Relaxed structures: Mg2Si2PSb3

In Mg2Si2PSb3, a fraction x of the Si atoms was replaced by Ge. Every composition used one cell of 8 atoms with 2 of these sites, and the atoms and the lattice relaxed.

Mg2Si2PSb3 (C2), relaxed in optB86b-vdW (VASP):
{"group": "C2", "cell": {"a": 12.808, "b": 6.307, "c": 6.175, "beta": 117.17}, "sites": [["Mg", "4c", 0.1118, 0.9833, 0.843], ["P", "2b", 0, 0.719, 0.5], ["Sb", "2a", 0, 0.2982, 0], ["Sb", "4c", 0.2485, 0.2614, 0.7274], ["Si", "4c", 0.119, 0.5265, 0.3887]]}

Mg2Si2PSb3 (C2), relaxed in r2SCAN+D3(BJ) (our DFT code):
{"group": "C2", "cell": {"a": 12.708, "b": 6.251, "c": 6.134, "beta": 117.28}, "sites": [["Mg", "4c", 0.1126, 0.9841, 0.8441], ["P", "2b", 0, 0.7178, 0.5], ["Sb", "2a", 0, 0.2989, 0], ["Sb", "4c", 0.2487, 0.2615, 0.725], ["Si", "4c", 0.1188, 0.5258, 0.3878]]}

Mg2Si2PSb3 (C2), relaxed in HSEsol (VASP):
{"group": "C2", "cell": {"a": 12.654, "b": 6.243, "c": 6.124, "beta": 117.31}, "sites": [["Mg", "4c", 0.1127, 0.984, 0.8445], ["P", "2b", 0, 0.717, 0.5], ["Sb", "2a", 0, 0.3004, 0], ["Sb", "4c", 0.2486, 0.2615, 0.7237], ["Si", "4c", 0.1187, 0.5256, 0.3878]]}

Mg2Si2PSb3 (C2), relaxed in PBEsol+D3(BJ) (SIESTA):
{"group": "C2", "cell": {"a": 12.528, "b": 6.283, "c": 6.142, "beta": 117.61}, "sites": [["Mg", "4c", 0.11, 0.9833, 0.8416], ["P", "2b", 0, 0.7171, 0.5], ["Sb", "2a", 0, 0.2999, 0], ["Sb", "4c", 0.2482, 0.262, 0.7274], ["Si", "4c", 0.1199, 0.5259, 0.3883]]}

Mg2SiGePSb3 (P1), relaxed in PBEsol (our DFT code):
8
Lattice="6.428 -3.1631 -0.1447 6.4187 3.1441 -0.1426 -2.6776 0.0058 5.5527" pbc="T T T"
Mg 10.982 -0.13 0.62
Sb 2.549 -1.47 1.431
Ge 6.94 0.15 1.98
P 5.048 1.393 2.651
Si 3.258 0.165 3.286
Sb 7.689 -1.557 3.847
Mg -0.846 -0.095 4.65
Sb 3.721 -1.284 5.371

Mg2SiGePSb3 (P1), relaxed in optB86b-vdW (VASP):
8
Lattice="6.4994 -3.1733 -0.1284 6.4902 3.1546 -0.1252 -2.6924 0.0066 5.5743" pbc="T T T"
Mg 11.101 -0.127 0.655
Sb 2.583 -1.474 1.433
Ge 7.02 0.153 2.011
P 5.109 1.411 2.679
Si 3.307 0.17 3.31
Sb 7.78 -1.562 3.903
Mg -0.834 -0.097 4.669
Sb 3.782 -1.306 5.41

Mg2SiGePSb3 (P1), relaxed in r2SCAN+D3(BJ) (our DFT code):
8
Lattice="6.4445 -3.144 -0.1382 6.4359 3.1267 -0.1356 -2.6792 0.0059 5.5368" pbc="T T T"
Mg 11.002 -0.117 0.624
Sb 2.546 -1.463 1.433
Ge 6.952 0.148 1.98
P 5.062 1.39 2.647
Si 3.273 0.164 3.284
Sb 7.717 -1.544 3.847
Mg -0.826 -0.093 4.641
Sb 3.743 -1.29 5.362

Mg2SiGePSb3 (P1), relaxed in HSE06 (our DFT code):
8
Lattice="6.4782 -3.154 -0.1315 6.4696 3.1364 -0.1282 -2.6867 0.0065 5.5592" pbc="T T T"
Mg 11.053 -0.117 0.641
Sb 2.555 -1.464 1.453
Ge 6.99 0.146 1.994
P 5.092 1.39 2.666
Si 3.294 0.163 3.307
Sb 7.768 -1.546 3.866
Mg -0.817 -0.095 4.661
Sb 3.772 -1.289 5.389

Mg2SiGePSb3 (P1), relaxed in HSEsol (VASP):
8
Lattice="6.4136 -3.1378 -0.1444 6.4053 3.121 -0.1416 -2.6718 0.006 5.527" pbc="T T T"
Mg 10.948 -0.116 0.609
Sb 2.527 -1.462 1.436
Ge 6.916 0.146 1.969
P 5.038 1.381 2.635
Si 3.254 0.163 3.274
Sb 7.678 -1.538 3.822
Mg -0.826 -0.094 4.633
Sb 3.722 -1.277 5.348

Mg2SiGePSb3 (P1), relaxed in PBEsol+D3(BJ) (SIESTA):
8
Lattice="6.3747 -3.1594 -0.1626 6.3647 3.1389 -0.1607 -2.6711 0.0059 5.5405" pbc="T T T"
Mg 10.894 -0.135 0.597
Sb 2.536 -1.461 1.4
Ge 6.887 0.152 1.951
P 4.997 1.39 2.63
Si 3.213 0.162 3.267
Sb 7.608 -1.551 3.826
Mg -0.862 -0.091 4.625
Sb 3.669 -1.295 5.342

Mg2Ge2PSb3 (C2), relaxed in optB86b-vdW (VASP):
{"group": "C2", "cell": {"a": 13.173, "b": 6.35, "c": 6.205, "beta": 116.63}, "sites": [["Ge", "4c", 0.1208, 0.5264, 0.389], ["Mg", "4c", 0.1112, 0.9832, 0.8416], ["P", "2b", 0, 0.7285, 0.5], ["Sb", "2a", 0, 0.2897, 0], ["Sb", "4c", 0.2481, 0.261, 0.7383]]}

Mg2Ge2PSb3 (C2), relaxed in r2SCAN+D3(BJ) (our DFT code):
{"group": "C2", "cell": {"a": 13.058, "b": 6.292, "c": 6.166, "beta": 116.79}, "sites": [["Ge", "4c", 0.1203, 0.5258, 0.3884], ["Mg", "4c", 0.112, 0.9842, 0.8428], ["P", "2b", 0, 0.7271, 0.5], ["Sb", "2a", 0, 0.2905, 0], ["Sb", "4c", 0.2485, 0.2609, 0.7356]]}

Mg2Ge2PSb3 (C2), relaxed in PBEsol+D3(BJ) (SIESTA):
{"group": "C2", "cell": {"a": 12.957, "b": 6.316, "c": 6.158, "beta": 116.77}, "sites": [["Ge", "4c", 0.1218, 0.5261, 0.3885], ["Mg", "4c", 0.1098, 0.9831, 0.8403], ["P", "2b", 0, 0.7266, 0.5], ["Sb", "2a", 0, 0.2905, 0], ["Sb", "4c", 0.2477, 0.262, 0.7393]]}
